Nb2AuC (R3m)

The starting structure is a calculated one from the Alexandria database (agm005117745).

Structure relaxed by r2SCAN in our DFT code. Also run on that structure: the hybrid HSE06 (our DFT code). Relaxed separately: PBEsol (our DFT code) and the machine-learned potential PET-OMat-S.

Computing times, on virtual CPUs of a shared AMD EPYC server
Method | k-points | One run
r2SCAN (our DFT code) | 15×15×15 | 1.9 min on 1 CPU
r2SCAN (VASP) | 15×15×15 | not given
PBEsol (our DFT code) | 15×15×15 | 72 s on 1 CPU
HSE06 (our DFT code) | 14×14×14 | 38 s on 16 CPUs
PET-OMat-S | n/a | under 1 s on 1 CPU
One run is the wall time to compute the 4-atom cell from scratch, at fixed geometry with those k-points, plus any analysis of its bands, orbitals and charges, which differs between methods.

The formation energy's elemental references include diamond-cubic C. The Fermi velocity is from interpolated bands, which at times puts it 10 to 20% too low. HSE06 tends to make a metal's bands too wide and its moments too large, so a GGA is often nearer to measurement. The density of states is a broadened average over interpolated bands, and can be 20% or more from the value at the Fermi level itself.

The crystal is trigonal (R3m). Its primitive cell in extended XYZ format, in Å:
4
Lattice="3.15 0 0 -1.575 -2.728 0 0 1.8186 -6.9636" pbc="T T T"
C 1.575 0.909 -5.784
Nb 0 0 -0.008
Nb 0 0 -4.576
Au 0 -1.819 -2.267

At 0 K, PBEsol finds no imaginary vibration at the zone centre.

Property | r2SCAN | HSE06 | PBEsol | PET-OMat-S
Formation energy (eV/atom) | −0.474 | n/a | −0.456 | −0.413
Volume per atom (Å³) | 14.96 | n/a | 14.61 | 15.27
Bulk modulus (GPa) | n/a | n/a | 210 | 174
Density of states at E_F (states/eV per atom) | 0.66 | 0.57 | 0.67 | n/a
Shear modulus (GPa) | n/a | n/a | 72 | 63
Debye temperature from elasticity (K) | n/a | n/a | 347 | 327
Highest phonon at Γ (cm⁻¹) | n/a | n/a | 668 | 644
Mean Fermi velocity (10⁵ m/s) | 4.0 | 4.8 | 3.9 | n/a

It has no band gap in r2SCAN, and the states at the Fermi level are mainly Nb d. It has none in HSE06 either.

A sample of this composition has been made, with a cell that fits P63/mmc (Ding et al., 2023).